Relaxed structures from a DFT study of S on Ge's site in GeSi (F-43m)

They can include metastable forms and reference structures, such as a clean host or a free molecule. Learned potentials proposed many of the starting structures, and made any amorphous part.

A periodic cell (Ge26SSi27, charge +2), relaxed in r2SCAN:
54
Lattice="-8.3202 0 8.3202 0 8.3202 8.3202 -8.3202 8.3202 0" pbc="T T T"
Ge -2.774 2.78 0.035
Ge -5.54 5.541 0.048
Ge -2.774 0.032 2.775
Ge -5.536 2.761 2.78
Ge -0.036 2.778 2.775
Ge -8.272 5.538 2.784
Ge -2.777 5.526 2.78
Ge -5.537 8.269 2.784
Si -4.156 4.149 4.162
Si -6.93 6.934 4.193
Si -9.699 9.704 4.178
Ge -5.547 0.033 5.547
Ge -8.282 2.783 5.541
Ge -5.537 5.525 5.544
Ge -0.043 5.543 5.541
Ge -2.783 8.272 5.536
Ge -11.097 11.082 5.544
Ge -11.09 5.56 5.553
Ge -8.316 8.319 5.559
Ge -5.557 11.091 5.556
Si -6.94 4.187 6.942
Si -9.705 6.945 6.936
Si -4.187 6.938 6.934
Si -12.463 9.705 6.942
Si -6.937 9.712 6.938
Si -9.707 12.458 6.931
S -8.318 0.038 8.315
Ge -5.546 2.778 8.285
Ge -2.78 5.541 8.276
Ge -8.32 5.563 8.32
Ge -11.083 8.32 8.324
Ge -5.558 8.321 8.318
Ge -8.319 11.086 8.322
Si -9.699 4.186 9.699
Si -12.449 6.935 9.71
Si -6.936 6.946 9.704
Si -15.226 9.728 9.733
Si -9.704 9.712 9.704
Si -4.174 9.703 9.699
Si -12.477 12.492 9.727
Si -6.928 12.455 9.712
Si -9.732 15.22 9.738
Ge -5.553 5.559 11.088
Ge -8.323 8.32 11.082
Ge -11.087 11.09 11.082
Si -9.706 6.937 12.452
Si -12.482 9.74 12.479
Si -6.938 9.704 12.461
Si -15.233 12.492 12.485
Si -9.733 12.492 12.475
Si -12.482 15.247 12.481
Si -9.733 9.736 15.22
Si -12.487 12.493 15.233
Si -15.231 15.232 15.236

A periodic cell (Ge26SSi27), relaxed in r2SCAN:
54
Lattice="-8.3202 0 8.3202 0 8.3202 8.3202 -8.3202 8.3202 0" pbc="T T T"
Ge -2.742 2.75 0.042
S -8.292 8.297 0.024
Ge -2.824 0.024 2.836
Ge -5.559 2.819 2.766
Ge -0.012 2.761 2.761
Ge -5.558 8.3 2.76
Si -4.154 4.179 4.167
Si -6.947 6.938 4.165
Si -9.714 9.729 4.178
Ge -5.482 0.027 5.5
Ge -5.544 5.559 5.549
Ge -8.284 2.751 5.582
Ge -2.749 2.818 5.565
Ge -11.079 5.533 5.561
Ge -8.319 8.334 5.553
Ge -2.74 8.287 5.582
Ge -5.535 11.087 5.554
Si -6.924 4.188 6.941
Si -9.704 6.947 6.936
Si -12.454 9.732 6.924
Si -6.93 9.721 6.944
Si -4.161 6.932 6.958
Si -9.686 12.536 6.954
Ge -5.553 2.764 8.302
Ge -13.854 5.564 8.292
Ge -8.313 5.564 8.327
Ge -11.084 8.334 8.322
Ge -5.542 8.333 8.333
Ge -8.313 11.114 8.327
Ge -11.099 13.88 8.361
Si -9.698 4.188 9.717
Si -12.47 6.938 9.695
Si -6.922 6.947 9.719
Si -15.269 9.723 9.68
Si -9.695 9.722 9.712
Si -4.173 9.729 9.736
Si -12.487 12.465 9.72
Si -6.942 12.537 9.699
Si -9.829 15.297 9.809
Ge -11.088 5.559 11.1
Ge -8.307 8.333 11.1
Ge -11.087 11.087 11.105
Ge -13.867 13.856 11.095
Ge -8.356 13.889 11.098
Si -9.68 6.933 12.483
Si -12.467 9.7 12.494
Si -6.908 9.728 12.474
Si -15.242 12.465 12.476
Si -9.697 12.463 12.504
Si -12.474 15.226 12.489
Ge -16.595 13.885 13.869
Si -15.138 15.296 15.143
Si -9.655 9.688 15.313
Si -12.454 12.461 15.263

A periodic cell (Ge26SSi27, atomic moments summing to 0.8 μB), relaxed in r2SCAN:
54
Lattice="-8.3202 0 8.3202 0 8.3202 8.3202 -8.3202 8.3202 0" pbc="T T T"
Ge -2.751 2.731 0.027
Ge -5.575 8.318 2.744
Ge -2.792 5.541 2.752
Ge -11.111 8.329 2.802
Si -6.952 6.941 4.142
Si -4.166 4.164 4.154
Si -9.704 9.724 4.16
Ge -2.768 2.786 5.546
Ge -5.573 5.54 5.526
Ge -13.833 8.327 5.532
Ge -8.33 8.318 5.542
Ge -2.802 8.284 5.524
Ge -5.556 11.08 5.54
Ge -8.297 2.726 5.577
Si -6.931 4.159 6.938
Si -9.712 6.93 6.927
Si -4.188 6.922 6.923
Si -12.473 9.725 6.933
Si -6.942 9.707 6.932
Si -9.703 12.504 6.935
S -0.189 8.06 8.161
Ge -8.325 5.541 8.317
Ge -2.795 5.543 8.307
Ge -11.097 8.318 8.311
Ge -5.557 8.313 8.318
Ge -13.85 11.109 8.323
Ge -8.327 11.094 8.315
Si -9.703 4.159 9.71
Si -12.495 6.94 9.691
Si -6.937 6.929 9.708
Si -9.71 9.707 9.701
Si -4.177 9.699 9.72
Si -15.238 9.784 9.709
Si -12.481 12.488 9.712
Si -6.944 12.494 9.697
Si -9.811 15.255 9.728
Ge -8.325 8.314 11.09
Ge -16.633 11.104 11.101
Ge -11.103 11.08 11.086
Ge -5.56 11.102 11.086
Ge -13.867 13.863 11.096
Ge -8.344 13.872 11.081
Si -9.717 6.924 12.461
Si -12.497 9.702 12.466
Si -6.921 9.696 12.472
Si -15.251 12.486 12.481
Si -9.713 12.451 12.488
Si -12.476 15.246 12.484
Ge -8.327 5.548 13.851
Ge -11.094 13.846 13.866
Si -12.472 12.452 15.248
Si -15.219 15.257 15.163
Si -9.718 9.639 15.255
Ge -13.874 13.869 16.621

A periodic cell (Ge26SSi27, charge +1, atomic moments summing to 0.4 μB), relaxed in r2SCAN:
54
Lattice="-8.3202 0 8.3202 0 8.3202 8.3202 -8.3202 8.3202 0" pbc="T T T"
Ge -2.763 2.764 0.034
Ge -5.54 5.547 0.006
Ge -2.801 0.021 2.8
Ge -5.55 2.785 2.77
Ge -0.028 2.768 2.766
Ge -8.316 5.546 2.78
Ge -2.776 5.538 2.776
Ge -5.551 8.282 2.769
Si -4.158 4.159 4.161
Si -6.941 6.932 4.175
Si -9.71 9.71 4.174
Ge -5.521 0.023 5.521
Ge -5.543 5.538 5.543
Ge -8.288 2.766 5.555
Ge -2.766 2.784 5.55
Ge -11.089 5.546 5.552
Ge -8.319 8.322 5.553
Ge -2.765 8.278 5.555
Ge -5.549 11.086 5.55
Si -6.936 4.184 6.938
Si -9.708 6.944 6.932
Si -4.176 6.931 6.942
Si -12.463 9.712 6.929
Si -6.936 9.713 6.937
Si -9.701 12.49 6.94
Ge -5.552 2.769 8.289
Ge -2.785 5.544 8.315
Ge -8.321 5.561 8.319
S -16.63 8.327 8.324
Ge -11.088 8.323 8.32
Ge -5.552 8.323 8.32
Ge -8.319 11.095 8.321
Si -9.701 4.183 9.704
Si -12.464 6.932 9.7
Si -6.934 6.945 9.707
Si -15.249 9.727 9.706
Si -9.704 9.714 9.704
Si -4.176 9.711 9.713
Si -12.489 12.475 9.72
Si -6.938 12.49 9.703
Si -9.786 15.248 9.775
Ge -5.556 5.546 11.086
Ge -8.321 8.324 11.087
Ge -11.092 11.087 11.09
Si -9.698 6.931 12.464
Si -12.478 9.717 12.483
Si -6.928 9.712 12.464
Si -15.241 12.476 12.476
Si -9.72 12.474 12.487
Si -12.483 15.235 12.48
Ge -8.325 5.548 13.86
Si -12.473 12.474 15.243
Si -15.186 15.255 15.183
Si -9.698 9.712 15.262

A periodic cell (Ge63SSi64), relaxed in r2SCAN:
128
Lattice="-11.0936 0 11.0936 0 11.0936 11.0936 -11.0936 11.0936 0" pbc="T T T"
Ge -2.759 2.756 0.034
Ge -8.349 11.064 2.746
Ge -2.821 0.009 2.82
Ge -5.558 2.773 2.783
Ge -0.024 2.762 2.765
Ge -8.325 5.559 2.769
Ge -2.776 5.551 2.779
Ge -5.545 8.316 2.771
Si -4.162 4.161 4.161
Si -6.935 6.937 4.16
Si -9.72 9.698 4.162
Si -12.494 12.48 4.171
Ge -8.312 2.773 5.538
Ge -5.547 5.548 5.547
Ge -8.324 8.317 5.548
Ge -2.769 8.315 5.546
Ge -5.546 11.072 5.548
Ge -8.32 13.853 5.543
Ge -11.092 16.623 5.549
Ge -2.782 2.775 5.555
Ge -11.099 11.089 5.55
Si -6.933 4.161 6.933
Si -9.71 6.93 6.933
Si -4.159 6.937 6.935
Si -12.483 9.699 6.936
Si -6.939 9.701 6.941
Si -15.255 12.472 6.931
Si -9.711 12.479 6.935
Si -12.487 15.254 6.939
Ge -8.274 0.01 8.274
Ge -11.064 2.755 8.337
Ge -5.536 2.775 8.312
Ge -8.315 5.551 8.318
Ge -2.77 5.558 8.325
Ge -11.092 8.313 8.324
Ge -5.548 8.315 8.325
Ge -13.867 11.088 8.32
Ge -8.322 11.093 8.323
Ge -11.098 13.865 8.322
Ge -5.539 13.853 8.324
Ge -8.32 16.63 8.323
Ge -2.743 11.062 8.351
Si -9.7 4.17 9.703
Si -12.483 6.925 9.704
Si -6.93 6.928 9.713
Si -15.251 9.7 9.704
Si -9.706 9.704 9.708
Si -4.164 9.697 9.717
Si -18.015 12.481 9.693
Si -12.482 12.478 9.706
Si -6.933 12.478 9.711
Si -15.248 15.254 9.702
Si -9.711 15.25 9.71
Si -12.476 18.045 9.711
S -11.088 0.031 11.098
Ge -8.326 2.764 11.067
Ge -11.094 5.544 11.094
Ge -13.863 8.313 11.095
Ge -8.322 8.313 11.094
Ge -16.637 11.089 11.089
Ge -11.093 11.089 11.095
Ge -5.549 11.088 11.1
Ge -13.865 13.864 11.091
Ge -8.322 13.864 11.097
Ge -16.639 16.623 11.097
Ge -11.094 16.646 11.093
Ge -5.544 16.625 11.098
Ge -13.878 19.409 11.107
Si -12.484 4.17 12.488
Si -15.254 6.93 12.478
Si -9.704 6.925 12.484
Si -18.025 9.698 12.47
Si -12.48 9.704 12.482
Si -6.935 9.699 12.484
Si -20.801 12.518 12.474
Si -15.253 12.479 12.477
Si -9.705 12.477 12.483
Si -4.173 12.48 12.496
Si -18.036 15.233 12.48
Si -12.476 15.25 12.478
Si -6.94 15.253 12.487
Si -15.255 18.017 12.488
Si -9.713 18.045 12.476
Si -12.599 20.775 12.582
Ge -11.094 8.313 13.866
Ge -13.865 11.093 13.866
Ge -8.319 11.088 13.87
Ge -16.645 13.854 13.867
Ge -11.09 13.864 13.867
Ge -19.416 16.619 13.865
Ge -13.865 16.63 13.867
Ge -16.64 19.404 13.87
Ge -11.111 19.416 13.869
Si -15.247 9.701 15.249
Si -18.042 12.468 15.238
Si -20.801 15.232 15.245
Si -9.7 15.254 15.248
Si -12.474 6.928 15.258
Si -9.704 9.698 15.254
Si -12.477 12.479 15.255
Si -6.93 12.47 15.259
Si -15.252 15.243 15.254
Si -18.028 18.011 15.253
Si -12.486 18.019 15.254
Si -15.264 20.79 15.265
Ge -11.088 11.089 16.639
Ge -13.866 13.854 16.649
Ge -16.639 16.625 16.643
Ge -11.09 16.624 16.643
Ge -19.411 19.403 16.642
Ge -13.868 19.404 16.641
Ge -16.638 22.164 16.643
Si -12.469 9.696 18.025
Si -15.237 12.468 18.045
Si -9.693 12.48 18.015
Si -18.027 15.242 18.03
Si -12.477 15.23 18.041
Si -20.793 18.018 18.028
Si -15.251 18.013 18.031
Si -18.017 20.789 18.017
Ge -13.864 16.617 19.418
Ge -22.171 19.412 19.407
Ge -16.64 19.404 19.414
Si -20.693 20.776 20.69
Si -12.468 12.498 20.818
Si -15.241 15.23 20.806
Si -18.026 18.019 20.796
Ge -19.409 19.414 22.174

A periodic cell (Ge63SSi64, charge +2), relaxed in r2SCAN:
128
Lattice="-11.0936 0 11.0936 0 11.0936 11.0936 -11.0936 11.0936 0" pbc="T T T"
Ge -2.777 2.775 0.035
Ge -5.547 5.546 0.009
Ge -8.316 8.314 0.037
Ge -2.781 0.035 2.783
Ge -5.552 2.778 2.781
Ge -0.035 2.775 2.778
Ge -8.312 5.537 2.781
Ge -2.78 5.55 2.78
Ge -11.058 8.315 2.776
Ge -5.541 8.311 2.781
Ge -8.322 11.06 2.772
Si -4.161 4.159 4.162
Si -6.931 6.929 4.162
Si -9.703 9.703 4.18
Si -12.479 12.478 4.184
Ge -5.547 0.01 5.547
Ge -8.313 2.778 5.542
Ge -11.086 5.546 5.547
Ge -5.546 5.545 5.548
Ge -0.008 5.546 5.547
Ge -2.779 8.311 5.541
Ge -5.547 11.086 5.547
Ge -2.78 2.778 5.553
Ge -13.863 8.323 5.554
Ge -8.313 8.311 5.553
Ge -11.09 11.091 5.558
Ge -8.324 13.862 5.553
Si -6.932 4.159 6.933
Si -9.708 6.933 6.936
Si -4.16 6.93 6.932
Si -12.478 9.706 6.94
Si -6.934 9.706 6.935
Si -15.249 12.476 6.938
Si -9.706 12.478 6.941
Si -12.477 15.248 6.935
Ge -8.312 0.034 8.313
Ge -11.059 2.774 8.316
Ge -5.541 2.778 8.314
Ge -2.78 5.538 8.312
Ge -13.863 5.552 8.324
Ge -8.313 5.55 8.315
Ge -16.633 8.323 8.324
Ge -11.09 8.321 8.322
Ge -5.552 8.312 8.315
Ge -0.036 8.314 8.317
Ge -13.864 11.094 8.323
Ge -8.321 11.088 8.321
Ge -2.771 11.061 8.322
Ge -11.096 13.864 8.322
Ge -5.552 13.862 8.325
Ge -8.324 16.633 8.324
Si -9.706 4.178 9.706
Si -12.478 6.939 9.708
Si -6.936 6.934 9.71
Si -15.246 9.706 9.709
Si -9.708 9.707 9.709
Si -4.179 9.704 9.705
Si -18.003 12.478 9.707
Si -12.477 12.476 9.71
Si -6.941 12.478 9.707
Si -15.251 15.249 9.709
Si -9.707 15.244 9.708
Si -12.481 18.001 9.706
Ge -8.316 2.775 11.059
Ge -5.547 5.545 11.085
Ge -11.093 5.556 11.093
Ge -13.865 8.321 11.097
Ge -8.322 8.322 11.092
Ge -2.777 8.313 11.058
Ge -16.629 11.091 11.097
Ge -11.093 11.092 11.094
Ge -5.557 11.092 11.091
Ge -13.865 13.864 11.09
Ge -8.321 13.864 11.097
Ge -11.093 16.626 11.094
S -11.088 22.18 11.091
Si -12.48 4.179 12.481
Si -15.25 6.934 12.478
Si -9.707 6.939 12.479
Si -18.006 9.704 12.483
Si -12.478 9.707 12.479
Si -6.939 9.707 12.479
Si -20.781 12.506 12.499
Si -15.245 12.478 12.48
Si -9.709 12.476 12.478
Si -4.183 12.478 12.48
Si -12.479 15.244 12.48
Si -6.934 15.248 12.479
Si -18.029 15.251 12.494
Si -15.253 18.026 12.495
Si -9.705 18.001 12.482
Si -12.519 20.767 12.518
Ge -8.324 5.552 13.864
Ge -11.096 8.321 13.865
Ge -5.553 8.322 13.864
Ge -13.866 11.088 13.867
Ge -8.323 11.094 13.864
Ge -16.635 13.862 13.863
Ge -11.089 13.864 13.866
Ge -13.863 16.633 13.863
Si -12.477 6.934 15.25
Si -9.708 9.707 15.247
Si -12.48 12.479 15.245
Si -6.937 12.475 15.25
Si -15.252 9.706 15.253
Si -18.03 12.493 15.25
Si -9.708 15.249 15.253
Si -20.786 15.251 15.252
Si -15.254 15.252 15.255
Si -18.024 18.023 15.256
Si -12.495 18.027 15.253
Si -15.254 20.783 15.255
Ge -8.323 8.323 16.634
Ge -11.096 11.092 16.629
Ge -13.863 13.862 16.636
Ge -16.64 16.637 16.641
Si -12.481 9.704 18.007
Si -15.25 12.492 18.03
Si -9.707 12.478 18.004
Si -18.025 15.253 18.026
Si -12.494 15.251 18.029
Si -20.784 18.027 18.028
Si -15.255 18.023 18.025
Si -18.025 20.783 18.026
Si -12.498 12.504 20.783
Si -15.251 15.251 20.786
Si -18.027 18.027 20.785
Si -20.763 20.767 20.764

A periodic cell (Ge63SSi64), relaxed in r2SCAN:
128
Lattice="-11.0936 0 11.0936 0 11.0936 11.0936 -11.0936 11.0936 0" pbc="T T T"
Ge -2.769 2.764 0.016
Ge -8.318 8.312 0.01
Ge -2.786 0.005 2.787
Ge -5.548 2.774 2.779
Ge -0.016 2.765 2.771
Ge -8.318 5.541 2.776
Ge -2.776 5.55 2.777
Ge -11.087 8.31 2.78
Ge -5.546 8.317 2.776
Ge -8.335 11.077 2.76
Si -4.16 4.16 4.161
Si -6.934 6.931 4.161
Si -9.709 9.7 4.163
Si -12.485 12.477 4.168
Ge -5.547 0.002 5.547
Ge -8.315 2.774 5.544
Ge -2.778 2.773 5.549
Ge -5.547 5.547 5.548
Ge -8.319 8.318 5.549
Ge -2.774 8.317 5.545
Ge -11.096 11.088 5.549
Ge -5.546 11.094 5.548
Ge -8.323 13.857 5.545
Ge -11.094 16.633 5.545
Si -6.933 4.161 6.933
Si -9.709 6.93 6.932
Si -4.159 6.932 6.935
Si -12.479 9.698 6.937
Si -6.931 9.703 6.933
Si -15.251 12.475 6.936
Si -9.708 12.473 6.935
Si -12.48 15.248 6.934
Ge -8.306 0.009 8.308
Ge -11.077 2.766 8.326
Ge -5.544 2.775 8.316
Ge -8.318 5.551 8.318
Ge -16.639 8.315 8.321
Ge -11.091 8.316 8.324
Ge -5.548 8.317 8.321
Ge -0.008 8.311 8.319
Ge -13.865 11.089 8.322
Ge -8.319 11.089 8.321
Ge -2.757 11.076 8.338
Ge -11.095 13.863 8.321
Ge -5.543 13.857 8.323
Ge -13.869 16.635 8.319
Ge -8.322 16.636 8.324
Si -9.703 4.165 9.704
Si -12.481 6.927 9.705
Si -6.932 6.93 9.71
Si -15.25 9.699 9.708
Si -9.706 9.704 9.708
Si -4.162 9.699 9.711
Si -18.017 12.479 9.703
Si -12.481 12.477 9.707
Si -6.933 12.473 9.709
Si -15.253 15.248 9.707
Si -9.708 15.247 9.709
Si -12.483 18.018 9.706
S -11.098 0.051 11.098
Ge -8.323 2.767 11.078
Ge -11.094 5.547 11.095
Ge -13.863 8.316 11.096
Ge -8.323 8.316 11.093
Ge -2.778 8.309 11.089
Ge -16.639 11.088 11.092
Ge -11.094 11.092 11.095
Ge -5.548 11.088 11.097
Ge -13.868 13.864 11.094
Ge -8.319 13.863 11.095
Ge -16.643 16.632 11.094
Ge -11.094 16.638 11.095
Ge -5.545 16.634 11.096
Si -12.483 4.164 12.484
Si -15.254 6.93 12.479
Si -9.704 6.927 12.483
Si -18.024 9.7 12.479
Si -12.48 9.704 12.482
Si -6.936 9.699 12.482
Si -20.782 12.509 12.495
Si -15.253 12.473 12.479
Si -9.706 12.477 12.481
Si -4.167 12.476 12.485
Si -18.031 15.239 12.479
Si -12.478 15.247 12.481
Si -6.933 15.247 12.481
Si -15.256 18.02 12.486
Si -9.706 18.019 12.484
Si -12.55 20.732 12.552
Ge -11.095 8.316 13.865
Ge -13.867 11.089 13.869
Ge -8.322 11.09 13.867
Ge -16.643 13.857 13.865
Ge -11.093 13.862 13.869
Ge -19.415 16.627 13.866
Ge -13.866 16.636 13.867
Ge -16.643 19.408 13.87
Si -18.038 12.472 15.243
Si -20.801 15.238 15.248
Si -12.477 6.929 15.255
Si -15.254 9.703 15.255
Si -9.706 9.699 15.252
Si -12.478 12.473 15.256
Si -6.935 12.475 15.251
Si -15.252 15.243 15.255
Si -9.706 15.248 15.254
Si -18.028 18.014 15.255
Si -12.483 18.021 15.257
Si -15.256 20.789 15.258
Ge -11.091 11.088 16.641
Ge -13.864 13.857 16.647
Ge -16.639 16.63 16.643
Ge -11.094 16.632 16.643
Ge -19.413 19.409 16.64
Ge -13.868 19.408 16.644
Si -12.478 9.699 18.025
Si -15.24 12.469 18.041
Si -9.702 12.479 18.02
Si -18.027 15.244 18.029
Si -12.475 15.238 18.034
Si -20.795 18.022 18.028
Si -15.251 18.014 18.031
Si -18.023 20.79 18.026
Ge -13.863 16.624 19.418
Si -20.727 20.737 20.727
Si -12.488 12.505 20.788
Si -15.248 15.237 20.804
Si -18.027 18.023 20.797

A periodic cell (Ge63SSi64, charge +1, atomic moments summing to 0.4 μB), relaxed in r2SCAN:
128
Lattice="-11.0936 0 11.0936 0 11.0936 11.0936 -11.0936 11.0936 0" pbc="T T T"
Ge -2.772 2.767 0.029
Ge -5.542 5.54 0.003
Ge -8.312 8.316 0.015
Ge -2.79 0.015 2.791
Ge -5.556 2.783 2.778
Ge -0.028 2.768 2.772
Ge -8.32 5.55 2.775
Ge -2.781 5.551 2.78
Ge -11.08 8.31 2.788
Ge -5.544 8.317 2.778
Ge -8.331 11.07 2.764
Si -4.162 4.16 4.163
Si -6.934 6.934 4.16
Si -9.709 9.704 4.171
Si -12.488 12.479 4.177
Ge -5.548 0.001 5.548
Ge -8.316 2.783 5.538
Ge -5.548 5.549 5.547
Ge -0.002 5.542 5.543
Ge -8.318 8.317 5.55
Ge -2.778 8.316 5.544
Ge -5.545 11.092 5.549
Ge -8.324 13.857 5.55
Ge -2.777 2.781 5.556
Ge -11.092 5.54 5.554
Ge -13.866 8.317 5.554
Ge -11.096 11.091 5.553
Si -6.931 4.16 6.931
Si -9.708 6.933 6.933
Si -4.161 6.933 6.934
Si -12.481 9.704 6.939
Si -6.933 9.707 6.932
Si -15.252 12.477 6.935
Si -9.71 12.475 6.94
Si -12.477 15.255 6.939
Ge -8.305 0.019 8.306
Ge -11.064 2.771 8.319
Ge -5.538 2.782 8.316
Ge -13.86 5.544 8.328
Ge -2.774 5.55 8.319
Ge -8.314 5.552 8.313
Ge -16.636 8.318 8.323
Ge -11.092 8.318 8.321
Ge -5.551 8.317 8.316
Ge -0.016 8.315 8.313
Ge -13.865 11.095 8.322
Ge -8.321 11.088 8.321
Ge -2.762 11.068 8.334
Ge -11.096 13.865 8.324
Ge -5.55 13.856 8.326
Ge -8.319 16.631 8.32
Si -9.701 4.173 9.702
Si -12.477 6.935 9.711
Si -6.933 6.933 9.708
Si -15.249 9.705 9.707
Si -9.708 9.704 9.708
Si -4.172 9.702 9.709
Si -18.009 12.481 9.7
Si -12.478 12.476 9.71
Si -6.94 12.474 9.711
Si -15.248 15.256 9.711
Si -9.708 15.25 9.708
Si -12.478 18.022 9.711
S -11.093 0.038 11.089
Ge -8.319 2.771 11.066
Ge -11.094 5.544 11.095
Ge -5.553 5.541 11.092
Ge -13.867 8.319 11.096
Ge -8.32 8.319 11.092
Ge -2.785 8.312 11.081
Ge -16.635 11.091 11.092
Ge -11.094 11.089 11.095
Ge -5.553 11.091 11.097
Ge -13.864 13.866 11.092
Ge -8.323 13.866 11.096
Ge -11.094 16.637 11.094
Si -12.486 4.172 12.486
Si -15.254 6.933 12.479
Si -9.71 6.935 12.477
Si -18.015 9.704 12.48
Si -12.48 9.704 12.48
Si -6.938 9.704 12.482
Si -20.786 12.509 12.489
Si -15.248 12.476 12.478
Si -9.709 12.477 12.479
Si -4.177 12.479 12.489
Si -18.032 15.242 12.488
Si -12.48 15.25 12.48
Si -6.939 15.256 12.477
Si -15.257 18.019 12.491
Si -9.711 18.023 12.478
Si -12.548 20.743 12.551
Ge -8.328 5.543 13.861
Ge -11.096 8.319 13.867
Ge -5.552 8.317 13.866
Ge -13.867 11.089 13.867
Ge -8.322 11.095 13.866
Ge -16.639 13.857 13.864
Ge -11.092 13.866 13.865
Ge -13.869 16.631 13.869
Si -9.707 9.705 15.249
Si -18.034 12.482 15.247
Si -12.477 12.476 15.248
Si -20.794 15.241 15.249
Si -9.71 15.256 15.249
Si -12.48 6.933 15.254
Si -15.254 9.707 15.254
Si -6.935 12.479 15.252
Si -15.257 15.245 15.258
Si -18.03 18.018 15.252
Si -12.492 18.018 15.258
Si -15.258 20.786 15.259
Ge -8.322 8.319 16.636
Ge -11.092 11.091 16.636
Ge -13.862 13.857 16.639
Ge -16.64 16.637 16.64
Si -12.48 9.703 18.015
Si -15.243 12.482 18.038
Si -9.699 12.481 18.009
Si -18.023 15.245 18.024
Si -12.488 15.242 18.033
Si -20.79 18.021 18.027
Si -15.252 18.017 18.031
Si -18.024 20.788 18.025
Si -20.739 20.758 20.739
Si -12.486 12.507 20.788
Si -15.247 15.24 20.793
Si -18.026 18.021 20.791

A periodic cell (Ge26SSi27), relaxed in r2SCAN:
54
Lattice="-8.3202 0 8.3202 0 8.3202 8.3202 -8.3202 8.3202 0" pbc="T T T"
Ge -2.736 2.74 0.04
Ge -5.543 2.787 2.781
Ge -8.313 5.56 2.779
Ge -11.078 8.346 2.804
Si -4.156 4.177 4.167
Si -6.929 6.965 4.155
Si -9.683 9.742 4.178
Ge -5.571 5.543 5.539
Ge -2.835 8.311 5.489
Ge -8.285 2.737 5.586
Ge -2.765 2.792 5.556
Ge -11.079 5.535 5.56
Ge -13.833 8.343 5.563
Ge -8.32 8.324 5.555
Si -9.694 6.932 6.945
Si -4.19 6.943 6.921
Si -6.936 9.725 6.936
Si -9.704 12.513 6.938
Si -6.912 4.151 6.958
Si -12.461 9.738 6.959
S -0.407 7.851 7.922
Ge -8.313 5.533 8.329
Ge -2.829 5.531 8.306
Ge -13.855 5.557 8.33
Ge -11.081 8.322 8.322
Ge -5.554 8.329 8.322
Ge -8.323 11.11 8.319
Ge -13.873 11.071 8.361
Si -15.33 9.678 9.635
Si -9.683 4.154 9.733
Si -6.932 6.942 9.709
Si -12.483 6.965 9.714
Si -9.703 9.724 9.707
Si -4.165 9.705 9.725
Si -12.497 12.485 9.721
Si -6.931 12.492 9.708
Si -9.805 15.205 9.717
Ge -11.102 5.544 11.076
Ge -5.539 5.564 11.1
Ge -8.319 8.327 11.089
Ge -13.903 8.359 11.058
Ge -16.598 11.077 11.091
Ge -11.097 11.097 11.093
Si -9.72 6.945 12.456
Si -12.507 9.727 12.456
Si -6.917 9.702 12.479
Si -15.236 12.49 12.468
Si -9.703 12.46 12.496
Si -12.463 15.255 12.496
Ge -8.333 5.533 13.817
Ge -13.868 11.099 13.866
Si -9.754 9.639 15.213
Si -15.234 15.199 15.159
Si -12.46 12.46 15.258

A periodic cell (Ge26SSi27, charge +2), relaxed in HSE06:
54
Lattice="-8.3202 0 8.3202 0 8.3202 8.3202 -8.3202 8.3202 0" pbc="T T T"
Ge -2.774 2.78 0.035
Ge -5.54 5.541 0.048
Ge -2.774 0.032 2.775
Ge -5.536 2.761 2.78
Ge -0.036 2.778 2.775
Ge -8.272 5.538 2.784
Ge -2.777 5.526 2.78
Ge -5.537 8.269 2.784
Si -4.156 4.149 4.162
Si -6.93 6.934 4.193
Si -9.699 9.704 4.178
Ge -5.547 0.033 5.547
Ge -8.282 2.783 5.541
Ge -5.537 5.525 5.544
Ge -0.043 5.543 5.541
Ge -2.783 8.272 5.536
Ge -11.097 11.082 5.544
Ge -11.09 5.56 5.553
Ge -8.316 8.319 5.559
Ge -5.557 11.091 5.556
Si -6.94 4.187 6.942
Si -9.705 6.945 6.936
Si -4.187 6.938 6.934
Si -12.463 9.705 6.942
Si -6.937 9.712 6.938
Si -9.707 12.458 6.931
S -8.318 0.038 8.315
Ge -5.546 2.778 8.285
Ge -2.78 5.541 8.276
Ge -8.32 5.563 8.32
Ge -11.083 8.32 8.324
Ge -5.558 8.321 8.318
Ge -8.319 11.086 8.322
Si -9.699 4.186 9.699
Si -12.449 6.935 9.71
Si -6.936 6.946 9.704
Si -15.226 9.728 9.733
Si -9.704 9.712 9.704
Si -4.174 9.703 9.699
Si -12.477 12.492 9.727
Si -6.928 12.455 9.712
Si -9.732 15.22 9.738
Ge -5.553 5.559 11.088
Ge -8.323 8.32 11.082
Ge -11.087 11.09 11.082
Si -9.706 6.937 12.452
Si -12.482 9.74 12.479
Si -6.938 9.704 12.461
Si -15.233 12.492 12.485
Si -9.733 12.492 12.475
Si -12.482 15.247 12.481
Si -9.733 9.736 15.22
Si -12.487 12.493 15.233
Si -15.231 15.232 15.236

A periodic cell (Ge26SSi27), relaxed in HSE06:
54
Lattice="-8.3202 0 8.3202 0 8.3202 8.3202 -8.3202 8.3202 0" pbc="T T T"
Ge -2.742 2.75 0.042
S -8.292 8.297 0.024
Ge -2.824 0.024 2.836
Ge -5.559 2.819 2.766
Ge -0.012 2.761 2.761
Ge -5.558 8.3 2.76
Si -4.154 4.179 4.167
Si -6.947 6.938 4.165
Si -9.714 9.729 4.178
Ge -5.482 0.027 5.5
Ge -5.544 5.559 5.549
Ge -8.284 2.751 5.582
Ge -2.749 2.818 5.565
Ge -11.079 5.533 5.561
Ge -8.319 8.334 5.553
Ge -2.74 8.287 5.582
Ge -5.535 11.087 5.554
Si -6.924 4.188 6.941
Si -9.704 6.947 6.936
Si -12.454 9.732 6.924
Si -6.93 9.721 6.944
Si -4.161 6.932 6.958
Si -9.686 12.536 6.954
Ge -5.553 2.764 8.302
Ge -13.854 5.564 8.292
Ge -8.313 5.564 8.327
Ge -11.084 8.334 8.322
Ge -5.542 8.333 8.333
Ge -8.313 11.114 8.327
Ge -11.099 13.88 8.361
Si -9.698 4.188 9.717
Si -12.47 6.938 9.695
Si -6.922 6.947 9.719
Si -15.269 9.723 9.68
Si -9.695 9.722 9.712
Si -4.173 9.729 9.736
Si -12.487 12.465 9.72
Si -6.942 12.537 9.699
Si -9.829 15.297 9.809
Ge -11.088 5.559 11.1
Ge -8.307 8.333 11.1
Ge -11.087 11.087 11.105
Ge -13.867 13.856 11.095
Ge -8.356 13.889 11.098
Si -9.68 6.933 12.483
Si -12.467 9.7 12.494
Si -6.908 9.728 12.474
Si -15.242 12.465 12.476
Si -9.697 12.463 12.504
Si -12.474 15.226 12.489
Ge -16.595 13.885 13.869
Si -15.138 15.296 15.143
Si -9.655 9.688 15.313
Si -12.454 12.461 15.263
